Relaxed structures: V2WMoTe8

One point defect at a time was put into V2WMoTe8: V vacancy (site 1 of 2); Mo vacancy; Te vacancy (site 7 of 8). The perfect cell has 48 atoms. Its lattice was held, and the atoms relaxed.

V2WMoTe8 (P3m1), spin-polarized, relaxed in r2SCAN+rVV10:
{"group": "P3m1", "cell": {"a": 3.571, "c": 28.164}, "sites": [["Mo", "1b", "1/3", "2/3", 0.1244], ["Te", "1b", "1/3", "2/3", 0.312], ["Te", "1b", "1/3", "2/3", 0.4389], ["Te", "1b", "1/3", "2/3", 0.8129], ["Te", "1b", "1/3", "2/3", 0.9366], ["Te", "1c", "2/3", "1/3", 0.061], ["Te", "1c", "2/3", "1/3", 0.1878], ["Te", "1c", "2/3", "1/3", 0.5636], ["Te", "1c", "2/3", "1/3", 0.6873], ["V", "1b", "1/3", "2/3", 0.6254], ["V", "1c", "2/3", "1/3", 0.8748], ["W", "1c", "2/3", "1/3", 0.3754]]}

V2WMoTe8 (P3m1), spin-polarized, relaxed in rVV10:
{"group": "P3m1", "cell": {"a": 3.624, "c": 28.168}, "sites": [["Mo", "1c", "2/3", "1/3", 0.8756], ["Te", "1b", "1/3", "2/3", 0.3117], ["Te", "1b", "1/3", "2/3", 0.437], ["Te", "1b", "1/3", "2/3", 0.8113], ["Te", "1b", "1/3", "2/3", 0.9402], ["Te", "1c", "2/3", "1/3", 0.0629], ["Te", "1c", "2/3", "1/3", 0.1882], ["Te", "1c", "2/3", "1/3", 0.5598], ["Te", "1c", "2/3", "1/3", 0.689], ["V", "1b", "1/3", "2/3", 0.1255], ["V", "1c", "2/3", "1/3", 0.3744], ["W", "1b", "1/3", "2/3", 0.6244]]}

A neutral V vacancy (site 1 of 2) in V2WMoTe8 (P3m1), 48-atom cell, spin-polarized, relaxed in r2SCAN+rVV10:
{"group": "P3m1", "cell": {"a": 7.142, "c": 28.164}, "sites": [["Mo", "1a", 0, 0, 0.1247], ["Mo", "3d", 0.5, 0, 0.1247], ["Te", "1a", 0, 0, 0.3119], ["Te", "1a", 0, 0, 0.4389], ["Te", "1a", 0, 0, 0.8127], ["Te", "1a", 0, 0, 0.9365], ["Te", "1c", "2/3", "1/3", 0.0612], ["Te", "1c", "2/3", "1/3", 0.188], ["Te", "1c", "2/3", "1/3", 0.563], ["Te", "1c", "2/3", "1/3", 0.6872], ["Te", "3d", 0.0001, 0.5001, 0.3118], ["Te", "3d", 0.0002, 0.5001, 0.9366], ["Te", "3d", 0.1666, 0.3333, 0.0613], ["Te", "3d", 0.1667, 0.3333, 0.188], ["Te", "3d", 0.1697, 0.3394, 0.5645], ["Te", "3d", 0.1718, 0.3435, 0.6865], ["Te", "3d", 0.5001, 0.0001, 0.4388], ["Te", "3d", 0.5002, 0.0005, 0.8129], ["V", "1c", "2/3", "1/3", 0.8749], ["V", "3d", 0.1666, 0.3332, 0.8747], ["V", "3d", 0.5018, 0.0037, 0.6251], ["W", "1c", "2/3", "1/3", 0.3752], ["W", "3d", 0.1666, 0.3332, 0.3753]]}

A neutral V vacancy (site 1 of 2) in V2WMoTe8 (P3m1), 48-atom cell, spin-polarized, relaxed in rVV10:
{"group": "P3m1", "cell": {"a": 7.247, "c": 28.168}, "sites": [["Mo", "1a", 0, 0, 0.1241], ["Mo", "3d", 0.5, 0, 0.1241], ["Te", "1a", 0, 0, 0.3115], ["Te", "1a", 0, 0, 0.4407], ["Te", "1a", 0, 0, 0.8111], ["Te", "1a", 0, 0, 0.9364], ["Te", "1c", "2/3", "1/3", 0.0596], ["Te", "1c", "2/3", "1/3", 0.1886], ["Te", "1c", "2/3", "1/3", 0.5641], ["Te", "1c", "2/3", "1/3", 0.6882], ["Te", "3d", 0.0002, 0.5001, 0.9365], ["Te", "3d", 0.0003, 0.5001, 0.3114], ["Te", "3d", 0.1666, 0.3333, 0.0596], ["Te", "3d", 0.1667, 0.3333, 0.1886], ["Te", "3d", 0.1708, 0.3416, 0.6883], ["Te", "3d", 0.1712, 0.3425, 0.5637], ["Te", "3d", 0.5002, 0.0005, 0.4407], ["Te", "3d", 0.5003, 0.0006, 0.8112], ["V", "1c", "2/3", "1/3", 0.874], ["V", "3d", 0.001, 0.5005, 0.6262], ["V", "3d", 0.1667, 0.3334, 0.8737], ["W", "1c", "2/3", "1/3", 0.3758], ["W", "3d", 0.1667, 0.3335, 0.3761]]}

A neutral Mo vacancy in V2WMoTe8 (P3m1), 48-atom cell, spin-polarized, relaxed in r2SCAN+rVV10:
{"group": "P3m1", "cell": {"a": 7.142, "c": 28.164}, "sites": [["Mo", "3d", 0.5055, 0.0111, 0.1244], ["Te", "1a", 0, 0, 0.3118], ["Te", "1a", 0, 0, 0.4388], ["Te", "1a", 0, 0, 0.8131], ["Te", "1a", 0, 0, 0.9367], ["Te", "1c", "2/3", "1/3", 0.059], ["Te", "1c", "2/3", "1/3", 0.1899], ["Te", "1c", "2/3", "1/3", 0.5636], ["Te", "1c", "2/3", "1/3", 0.6873], ["Te", "3d", 0, 0.5, 0.8131], ["Te", "3d", 0, 0.5, 0.9368], ["Te", "3d", 0.0001, 0.5, 0.4387], ["Te", "3d", 0.0003, 0.5001, 0.3118], ["Te", "3d", 0.1644, 0.3289, 0.1861], ["Te", "3d", 0.165, 0.33, 0.0625], ["Te", "3d", 0.1667, 0.3333, 0.5636], ["Te", "3d", 0.1667, 0.3333, 0.6873], ["V", "1a", 0, 0, 0.6254], ["V", "1c", "2/3", "1/3", 0.8748], ["V", "3d", 0.1667, 0.3333, 0.8749], ["V", "3d", 0.5, 0, 0.6254], ["W", "1c", "2/3", "1/3", 0.3753], ["W", "3d", 0.1666, 0.3332, 0.3753]]}

A neutral Te vacancy (site 7 of 8) in V2WMoTe8 (P3m1), 48-atom cell, spin-polarized, relaxed in r2SCAN+rVV10:
{"group": "P3m1", "cell": {"a": 7.142, "c": 28.164}, "sites": [["Mo", "1b", "1/3", "2/3", 0.1229], ["Mo", "3d", 0.3333, 0.1667, 0.1229], ["Te", "1a", 0, 0, 0.0595], ["Te", "1a", 0, 0, 0.1862], ["Te", "1a", 0, 0, 0.6239], ["Te", "1b", "1/3", "2/3", 0.3098], ["Te", "1b", "1/3", "2/3", 0.4363], ["Te", "1b", "1/3", "2/3", 0.8127], ["Te", "1b", "1/3", "2/3", 0.9358], ["Te", "3d", 0, 0.5, 0.1862], ["Te", "3d", 0, 0.5, 0.0595], ["Te", "3d", 0.0065, 0.5033, 0.6908], ["Te", "3d", 0.0066, 0.5033, 0.5582], ["Te", "3d", 0.3325, 0.1663, 0.8125], ["Te", "3d", 0.3326, 0.1663, 0.4366], ["Te", "3d", 0.3336, 0.1668, 0.3095], ["Te", "3d", 0.3336, 0.1668, 0.9361], ["V", "1a", 0, 0, 0.8746], ["V", "1b", "1/3", "2/3", 0.6245], ["V", "3d", 0.4233, 0.2116, 0.6245], ["V", "3d", 0.5003, 0.0006, 0.8742], ["W", "1a", 0, 0, 0.3729], ["W", "3d", 0.5003, 0.0006, 0.3732]]}

A neutral Te vacancy (site 7 of 8) in V2WMoTe8 (P3m1), 48-atom cell, spin-polarized, relaxed in rVV10:
{"group": "P3m1", "cell": {"a": 7.247, "c": 28.168}, "sites": [["Mo", "1b", "1/3", "2/3", 0.1225], ["Mo", "3d", 0.3333, 0.1667, 0.1225], ["Te", "1a", 0, 0, 0.058], ["Te", "1a", 0, 0, 0.1869], ["Te", "1a", 0, 0, 0.6247], ["Te", "1b", "1/3", "2/3", 0.3091], ["Te", "1b", "1/3", "2/3", 0.4379], ["Te", "1b", "1/3", "2/3", 0.8114], ["Te", "1b", "1/3", "2/3", 0.9361], ["Te", "3d", 0, 0.5, 0.1869], ["Te", "3d", 0.0001, 0.5, 0.058], ["Te", "3d", 0.007, 0.5035, 0.5581], ["Te", "3d", 0.0071, 0.5036, 0.6918], ["Te", "3d", 0.3324, 0.1662, 0.4383], ["Te", "3d", 0.3324, 0.1662, 0.8111], ["Te", "3d", 0.3336, 0.1668, 0.9363], ["Te", "3d", 0.3336, 0.1668, 0.3089], ["V", "1a", 0, 0, 0.8739], ["V", "1b", "1/3", "2/3", 0.6249], ["V", "3d", 0.4222, 0.2111, 0.625], ["V", "3d", 0.5004, 0.0008, 0.8736], ["W", "1a", 0, 0, 0.3734], ["W", "3d", 0.5004, 0.0009, 0.3737]]}
